Orthorhombic Ca4SeSF4 from first principles

Ca4SeSF4 was built from Ca2SeF2 (I4/mmm) by replacing 50% of the Se by S in an ordered pattern.

How was it computed?
The geometry is from HSE06 (our DFT code, 420 eV cutoff) under symmetry constraints. Values from r2SCAN (our DFT code) and r2SCAN+SOC (our DFT code) follow a separate relaxation.

Computing times, on virtual CPUs of a shared Intel Xeon server
Method | k-points | One run
HSE06 (our DFT code) | 5×5×5 | 91 s on 2 CPUs
r2SCAN (our DFT code) | 5×5×5 | 68 s on 1 CPU
r2SCAN+SOC (our DFT code) | 5×5×5 | 2.2 min on 1 CPU
PBE0 (our DFT code) | 3×3×3 | 83 s on 1 CPU
RPA@r2SCAN (VASP) | n/a | not given
One run is the wall time to compute the 10-atom cell from scratch, at fixed geometry with those k-points, plus any analysis of its bands, orbitals and charges, which differs between methods. Semilocal runs correct the energies, forces and stresses of PBE0 (our DFT code) for a coarse k-mesh, and a single run's time leaves them out. The RPA's time for a cell covers about twenty starts of its program, on the primitive cell and several k-meshes, which count as one run.

The formation energy's elemental references include the S8 molecule.

What does the calculation predict?
Band gap (eV): HSE06 gives 4.03, r2SCAN gives 3.48, r2SCAN+SOC gives 3.43
Formation energy (eV/atom): HSE06 gives −3.254, r2SCAN gives −3.420, r2SCAN+SOC gives −3.419
Volume per atom (Å³): HSE06 gives 17.16, r2SCAN gives 16.98, r2SCAN+SOC gives 16.98
Harmonic-mean electron mass (m_e): r2SCAN gives 0.660, r2SCAN+SOC gives 0.661
Harmonic-mean hole mass (m_e): r2SCAN gives 0.81, r2SCAN+SOC gives 0.85

In HSE06 the gap is indirect.

What is known of its stability?
At 0 K, HSE06 finds no imaginary vibration at the zone centre. Its HSE06 energy of mixing from Ca2SeF2 and Ca2SF2 in the I4/mmm structure is +3 meV/atom. The RPA's numerical error is about 5 meV per atom in a crystal with a clear gap and 15 in one without, or at times three times that, so it doesn't resolve smaller differences. In RPA@r2SCAN (VASP), at the HSE06 geometry, this crystal's formation energy from the elements is −3.379 eV/atom, and its energy of mixing from Ca2SeF2 and Ca2SF2 in the I4/mmm structure is 2.0 meV/atom.

Where are the atoms?
Orthorhombic, Cmmm (No. 65), with a = 5.308 Å, b = 12.178 Å, c = 5.309 Å
F 8m (1/4, 1/4, 0.250)
Ca 4j (0, 0.1396, 1/2), 4i (0, 0.3604, 0)
S 2a (0, 0, 0)
Se 2c (0, 1/2, 1/2)

Ca has 4 F at 2.31, 2 S at 3.15 and 2 Se at 3.15 Å.